Relaxed structures: Mn2FePtNi2

In Mn2FePtNi2, every Pt atom was replaced by Co or Pd. Each began in the structure of Mn2FePtNi2, and the atoms and the lattice relaxed within its symmetry.

Mn2FePtNi2 (P3m1), spin-polarized, unstable to distortion according to a learned potential, relaxed in PBEsol (VASP):
{"group": "P3m1", "cell": {"a": 4.094, "c": 5.038}, "sites": [["Fe", "1a", 0, 0, 0.8389], ["Mn", "1a", 0, 0, 0.3415], ["Mn", "1c", "2/3", "1/3", 0.9929], ["Ni", "1b", "1/3", "2/3", 0.178], ["Ni", "1c", "2/3", "1/3", 0.4707], ["Pt", "1b", "1/3", "2/3", 0.6779]]}

Mn2FePtNi2 (P3m1), spin-polarized, unstable to distortion according to a learned potential, relaxed in SOGGA (VASP):
{"group": "P3m1", "cell": {"a": 4.081, "c": 5.018}, "sites": [["Fe", "1b", "1/3", "2/3", 0.1605], ["Mn", "1a", 0, 0, 0.0077], ["Mn", "1b", "1/3", "2/3", 0.6582], ["Ni", "1a", 0, 0, 0.5284], ["Ni", "1c", "2/3", "1/3", 0.8225], ["Pt", "1c", "2/3", "1/3", 0.3227]]}

Mn2FeCoNi2 (P3m1), spin-polarized, relaxed in PBEsol (VASP):
{"group": "P3m1", "cell": {"a": 3.979, "c": 4.933}, "sites": [["Co", "1c", "2/3", "1/3", 0.3196], ["Fe", "1b", "1/3", "2/3", 0.1759], ["Mn", "1a", 0, 0, 0.008], ["Mn", "1b", "1/3", "2/3", 0.6643], ["Ni", "1a", 0, 0, 0.5095], ["Ni", "1c", "2/3", "1/3", 0.8227]]}

Mn2FeCoNi2 (P3m1), spin-polarized, relaxed in SOGGA (VASP):
{"group": "P3m1", "cell": {"a": 3.969, "c": 4.919}, "sites": [["Co", "1b", "1/3", "2/3", 0.6796], ["Fe", "1a", 0, 0, 0.8245], ["Mn", "1a", 0, 0, 0.3357], ["Mn", "1c", "2/3", "1/3", 0.9924], ["Ni", "1b", "1/3", "2/3", 0.1769], ["Ni", "1c", "2/3", "1/3", 0.491]]}

Mn2FePdNi2 (P3m1), spin-polarized, relaxed in PBEsol (VASP):
{"group": "P3m1", "cell": {"a": 4.09, "c": 5.033}, "sites": [["Fe", "1a", 0, 0, 0.8348], ["Mn", "1a", 0, 0, 0.336], ["Mn", "1c", "2/3", "1/3", 0.9985], ["Ni", "1b", "1/3", "2/3", 0.1771], ["Ni", "1c", "2/3", "1/3", 0.4763], ["Pd", "1b", "1/3", "2/3", 0.6773]]}

Mn2FePdNi2 (P3m1), spin-polarized, relaxed in SOGGA (VASP):
{"group": "P3m1", "cell": {"a": 4.078, "c": 5.013}, "sites": [["Fe", "1b", "1/3", "2/3", 0.1649], ["Mn", "1a", 0, 0, 0.002], ["Mn", "1b", "1/3", "2/3", 0.6638], ["Ni", "1a", 0, 0, 0.5228], ["Ni", "1c", "2/3", "1/3", 0.8233], ["Pd", "1c", "2/3", "1/3", 0.3232]]}

Mn2FeCoNi2 (P3m1), held on the lattice of Mn2FePtNi2, spin-polarized, relaxed in r2SCAN (VASP):
{"group": "P3m1", "cell": {"a": 4.153, "c": 5.171}, "sites": [["Co", "1b", "1/3", "2/3", 0.6762], ["Fe", "1a", 0, 0, 0.8141], ["Mn", "1a", 0, 0, 0.3289], ["Mn", "1c", "2/3", "1/3", 0.0043], ["Ni", "1b", "1/3", "2/3", 0.1761], ["Ni", "1c", "2/3", "1/3", 0.5004]]}

Mn2FeCoNi2 (P3m1), held on the lattice of Mn2FePtNi2, spin-polarized, relaxed in PBEsol (VASP):
{"group": "P3m1", "cell": {"a": 4.094, "c": 5.038}, "sites": [["Co", "1b", "1/3", "2/3", 0.6806], ["Fe", "1a", 0, 0, 0.8206], ["Mn", "1a", 0, 0, 0.3331], ["Mn", "1c", "2/3", "1/3", 0.9951], ["Ni", "1b", "1/3", "2/3", 0.1773], ["Ni", "1c", "2/3", "1/3", 0.4934]]}

Mn2FeCoNi2 (P3m1), held on the lattice of Mn2FePtNi2, spin-polarized, relaxed in SOGGA (VASP):
{"group": "P3m1", "cell": {"a": 4.082, "c": 5.019}, "sites": [["Co", "1b", "1/3", "2/3", 0.6796], ["Fe", "1a", 0, 0, 0.8212], ["Mn", "1a", 0, 0, 0.3332], ["Mn", "1c", "2/3", "1/3", 0.9952], ["Ni", "1b", "1/3", "2/3", 0.1769], ["Ni", "1c", "2/3", "1/3", 0.4939]]}
